Computed properties of LiMgSeH (R-3m)

This crystal was modelled from NaZnSeH (R-3m) by replacing Na by Li, then replacing Zn by Mg.

Method
HSE06: hybrid DFT (VASP), gave the structure
r2SCAN: meta-GGA DFT (VASP), relaxed for itself
PET-OMat-S: machine-learned potential, relaxed for itself

Computing times, on virtual CPUs of a shared Intel Xeon server
Method | k-points | One run
HSE06 (VASP) | 4×4×4 | 4 min on 2 CPUs
r2SCAN (VASP) | 8×8×8 | 6.4 min on 1 CPU
r2SCAN+rVV10 (VASP) | 8×8×8 | 12 min on 1 CPU
TASK (VASP) | 8×8×8 | 6.8 min on 1 CPU
PBEsol0 (VASP) | 4×4×4 | 1.7 min on 4 CPUs
PET-OMat-S | n/a | under 1 s on 1 CPU
One run is the wall time to compute the 8-atom cell from scratch, at fixed geometry with those k-points, plus any analysis of its bands, orbitals and charges, which differs between methods. Semilocal runs correct the energies, forces and stresses of HSE06 (VASP) for a coarse k-mesh, and a single run's time leaves them out.

A machine-learned potential finds that this structure, once disturbed, distorts and gains at least 33 meV per atom. The HSE06 k-mesh is coarse, which can put its gap about 0.05 eV off.

Structure
The crystal is trigonal (R-3m). Its primitive cell in extended XYZ format, in Å:
8
Lattice="1.9812 3.4316 0 -1.9812 3.4316 0 0 -2.2878 10.781" pbc="T T T"
H 0 0 6.208
H 0 4.575 4.573
Li 0 0 0
Li 0 2.288 5.391
Mg 0 0 8.027
Mg 0 4.575 2.754
Se 0 2.288 1.656
Se 0 2.288 9.125

Properties
Band gap (eV): HSE06 gives 3.69, r2SCAN gives 3.30
Formation energy (eV/atom): HSE06 gives −0.826, r2SCAN gives −0.876, PET-OMat-S gives −0.737
Volume per atom (Å³): HSE06 gives 18.32, r2SCAN gives 18.34, PET-OMat-S gives 18.64
Bulk modulus (GPa): PET-OMat-S gives 28
Harmonic-mean electron mass (m_e): HSE06 gives 0.584

In HSE06 the gap is indirect; the valence edge is mainly Se p and H s. Local-orbital PBEsol+D3(BJ) in the program SIESTA disagrees on the harmonic-mean electron mass, giving 0.412 m_e. TASK in the program VASP disagrees on the band gap, giving 4.67 eV.

Stability
At 0 K, PET-OMat-S finds it unstable, with imaginary vibration at the zone centre (down to 209i cm⁻¹).